Crystal record: In5P2Sb3 (Immm)

The starting structure is that of InSb (Fm-3m), with 2/5 of the Sb replaced by P in one ordered arrangement.

We optimised the atoms and lattice with plane-wave r2SCAN in VASP, keeping the symmetry. We then ran the hybrid HSE06 (VASP) on the result. For comparison we relaxed it with PBEsol (VASP).

Computing times, on virtual CPUs of a shared Intel Xeon server
Method | k-points | One run
r2SCAN (VASP) | 8×8×8 | not given
r2SCAN (GPAW) | 8×8×8 | 47 min on 8 CPUs
PBEsol (VASP) | 8×8×8 | not given
mBEEF (VASP) | 8×8×8 | not given
HSE06 (VASP) | 8×8×8 | not given
One run is the wall time to compute the 10-atom cell from scratch, at fixed geometry with those k-points, plus any analysis of its bands, orbitals and charges, which differs between methods. HSE06 (VASP) takes its exact exchange from every second k-point along each axis.

The formation energy's elemental references include orthorhombic P. HSE06 tends to make a metal's bands too wide and its moments too large, so a GGA is often nearer to measurement. The density of states is a broadened average over interpolated bands, and can be 20% or more from the value at the Fermi level itself. The k-mesh alone can make changes of about 3% in the density of states, so its trend here is hardly resolved.

Property | Method and value
Formation energy (eV/atom) | r2SCAN gives −0.029, PBEsol gives 0.020
Volume per atom (Å³) | r2SCAN gives 25.24, PBEsol gives 24.54
Density of states at E_F (states/eV per atom) | r2SCAN gives 0.51, HSE06 gives 0.41, PBEsol gives 0.52
Highest phonon at Γ (cm⁻¹) | PBEsol gives 224

It has no band gap in r2SCAN, and the states at the Fermi level are mainly Sb p and P p. It has none in HSE06 either.

At 0 K, PBEsol finds no imaginary vibration at the zone centre, though the machine-learned potential PET-MAD-S 1.6 finds it unstable, with imaginary vibration at the zone centre (down to 61i cm⁻¹).

The crystal is orthorhombic (Immm). Its primitive cell in POSCAR format:
In5P2Sb3
1.0
-3.9996 0 0
0 0 -5.8404
1.9998 -10.8044 2.9202
P In Sb
2 5 3
Direct
0.594 0.094 0.1879
0.406 0.906 0.8121
0.1757 0.1757 0.3514
0.6034 0.6034 0.2068
0 0 0
0.3966 0.3966 0.7932
0.8243 0.8243 0.6486
0.2081 0.7081 0.4162
0 0.5 0
0.7919 0.2919 0.5838